Crystal record: Mg2CdGeO4 (P4mm)

Mg2CdGeO4 was built from Mg2CdSnO4 (P4mm; itself made from SnO by substitution) by replacing Sn by Ge.

Method
VASP relaxed the cell in rev-vdW-DF2, with PBE PAW potentials (O, Mg, Ge_d, Cd), a 520 eV cutoff, Gaussian smearing of 0.1 eV. That geometry also served for r2SCAN (VASP).

Computing times, on virtual CPUs of a shared server
Method | k-points | One run
rev-vdW-DF2 (VASP) | 10×10×5 | 2.2 min on 1 CPU
r2SCAN (VASP) | 10×10×5 | 7.5 min on 2 CPUs
One run is the wall time to compute the 8-atom cell from scratch, at fixed geometry with those k-points, plus any analysis of its bands, orbitals and charges, which differs between methods.

A machine-learned potential finds that this structure, once disturbed, distorts and gains at least 269 meV per atom. In rev-vdW-DF2, the valence edge lies off the points of symmetry and was only roughly located, which at times puts the hole mass 10% or more off.

Structure
The crystal is tetragonal (P4mm). Its primitive cell in fractional coordinates:
a, b, c = 3.887, 3.887, 6.845 Å; α, β, γ = 90°, 90°, 90°
O 0.5 0 0.9419
O 0 0.5 0.9419
O 0.5 0 0.5222
O 0 0.5 0.5222
Mg 0 0 0.6397
Mg 0.5 0.5 0.9232
Cd 0 0 0.1082
Ge 0.5 0.5 0.4006

Mg has 4 O at 1.95 to 2.10 Å; Cd has 4 O at 2.25 Å; Ge has 4 O at 2.11 Å.

Properties
Property | rev-vdW-DF2 | r2SCAN
Band gap (eV) | 0.40 | 0.69
Formation energy (eV/atom) | −1.708 | n/a
Volume per atom (Å³) | 12.93 | n/a
Harmonic-mean electron mass (m_e) | 0.517 | n/a
Harmonic-mean hole mass (m_e) | 1.35 | n/a

In rev-vdW-DF2 the gap is indirect; the valence edge is mainly O p; the conduction edge is mainly O p, Ge s and Ge p.